Relaxed structures: PdNi5

In PdNi5, one Ni atom in 30 (next to 9 Ni and 3 Pd) was replaced by Al, Co or Ag. All runs used one cell of 36 atoms, in which the atoms and the lattice relaxed.

PdNi5 (P-62m), spin-polarized, relaxed in r2SCAN:
{"group": "P-62m", "cell": {"a": 4.351, "c": 4.165}, "sites": [["Ni", "2c", "1/3", "2/3", 0], ["Ni", "3g", 0, 0.6511, 0.5], ["Pd", "1a", 0, 0, 0]]}

Al substituting for Ni (next to 9 Ni and 3 Pd) in PdNi5 (P-62m), 1 in 30, spin-polarized, relaxed in r2SCAN:
{"group": "P-6", "cell": {"a": 7.556, "c": 8.314}, "sites": [["Al", "1e", "2/3", "1/3", 0], ["Ni", "1a", 0, 0, 0], ["Ni", "1b", 0, 0, 0.5], ["Ni", "1c", "1/3", "2/3", 0], ["Ni", "1d", "1/3", "2/3", 0.5], ["Ni", "1f", "2/3", "1/3", 0.5], ["Ni", "3j", 0.0031, 0.6691, 0], ["Ni", "3k", 0.0011, 0.6672, 0.5], ["Ni", "6l", 0.2156, 0.116, 0.2504], ["Ni", "6l", 0.2193, 0.7694, 0.2498], ["Ni", "6l", 0.5465, 0.4335, 0.2514], ["Pd", "3j", 0.336, 0.0047, 0], ["Pd", "3k", 0.3336, 0.0006, 0.5]]}

Al substituting for Ni (next to 9 Ni and 3 Pd) in PdNi5 (P-62m), 1 in 30, spin-polarized, relaxed in PBEsol:
{"group": "P-6", "cell": {"a": 7.554, "c": 8.201}, "sites": [["Al", "1e", "2/3", "1/3", 0], ["Ni", "1a", 0, 0, 0], ["Ni", "1b", 0, 0, 0.5], ["Ni", "1c", "1/3", "2/3", 0], ["Ni", "1d", "1/3", "2/3", 0.5], ["Ni", "1f", "2/3", "1/3", 0.5], ["Ni", "3j", 0.0029, 0.6698, 0], ["Ni", "3k", 0.0012, 0.668, 0.5], ["Ni", "6l", 0.2172, 0.1159, 0.25], ["Ni", "6l", 0.2188, 0.7696, 0.2499], ["Ni", "6l", 0.5483, 0.4351, 0.2521], ["Pd", "3j", 0.3362, 0.0034, 0], ["Pd", "3k", 0.3333, 0.0006, 0.5]]}

Co substituting for Ni (next to 9 Ni and 3 Pd) in PdNi5 (P-62m), 1 in 30, spin-polarized, relaxed in r2SCAN:
{"group": "P-6", "cell": {"a": 7.546, "c": 8.303}, "sites": [["Co", "1e", "2/3", "1/3", 0], ["Ni", "1a", 0, 0, 0], ["Ni", "1b", 0, 0, 0.5], ["Ni", "1c", "1/3", "2/3", 0], ["Ni", "1d", "1/3", "2/3", 0.5], ["Ni", "1f", "2/3", "1/3", 0.5], ["Ni", "3j", 0.336, 0.3345, 0], ["Ni", "3k", 0, 0.6668, 0.5], ["Ni", "6l", 0.2163, 0.1157, 0.2505], ["Ni", "6l", 0.2163, 0.7675, 0.2499], ["Ni", "6l", 0.5503, 0.434, 0.2483], ["Pd", "3j", 0.0008, 0.3326, 0], ["Pd", "3k", 0.3341, 0.0002, 0.5]]}

Co substituting for Ni (next to 9 Ni and 3 Pd) in PdNi5 (P-62m), 1 in 30, spin-polarized, relaxed in PBEsol:
{"group": "P-6", "cell": {"a": 7.548, "c": 8.175}, "sites": [["Co", "1e", "2/3", "1/3", 0], ["Ni", "1a", 0, 0, 0], ["Ni", "1b", 0, 0, 0.5], ["Ni", "1c", "1/3", "2/3", 0], ["Ni", "1d", "1/3", "2/3", 0.5], ["Ni", "1f", "2/3", "1/3", 0.5], ["Ni", "3j", 0.3347, 0.3332, 0], ["Ni", "3k", 0.0001, 0.667, 0.5], ["Ni", "6l", 0.217, 0.7679, 0.25], ["Ni", "6l", 0.2173, 0.1158, 0.2502], ["Ni", "6l", 0.5512, 0.4351, 0.2489], ["Pd", "3j", 0.0002, 0.3333, 0], ["Pd", "3k", 0.3336, 0, 0.5]]}

Ag substituting for Ni (next to 9 Ni and 3 Pd) in PdNi5 (P-62m), 1 in 30, spin-polarized, relaxed in r2SCAN:
{"group": "P-6", "cell": {"a": 7.59, "c": 8.359}, "sites": [["Ag", "1e", "2/3", "1/3", 0], ["Ni", "1a", 0, 0, 0], ["Ni", "1b", 0, 0, 0.5], ["Ni", "1c", "1/3", "2/3", 0], ["Ni", "1d", "1/3", "2/3", 0.5], ["Ni", "1f", "2/3", "1/3", 0.5], ["Ni", "3j", 0.0056, 0.6716, 0], ["Ni", "3k", 0.3346, 0.3345, 0.5], ["Ni", "6l", 0.2182, 0.1193, 0.2498], ["Ni", "6l", 0.2197, 0.7686, 0.2509], ["Ni", "6l", 0.5457, 0.4373, 0.2566], ["Pd", "3j", 0.0069, 0.3319, 0], ["Pd", "3k", 0.3306, 0.0002, 0.5]]}

Ag substituting for Ni (next to 9 Ni and 3 Pd) in PdNi5 (P-62m), 1 in 30, spin-polarized, relaxed in PBEsol:
{"group": "P-6", "cell": {"a": 7.589, "c": 8.218}, "sites": [["Ag", "1e", "2/3", "1/3", 0], ["Ni", "1a", 0, 0, 0], ["Ni", "1b", 0, 0, 0.5], ["Ni", "1c", "1/3", "2/3", 0], ["Ni", "1d", "1/3", "2/3", 0.5], ["Ni", "1f", "2/3", "1/3", 0.5], ["Ni", "3j", 0.0038, 0.6697, 0], ["Ni", "3k", 0.0003, 0.6668, 0.5], ["Ni", "6l", 0.2178, 0.1173, 0.2496], ["Ni", "6l", 0.2181, 0.768, 0.251], ["Ni", "6l", 0.5486, 0.439, 0.2564], ["Pd", "3j", 0.0068, 0.3331, 0], ["Pd", "3k", 0.0005, 0.3311, 0.5]]}
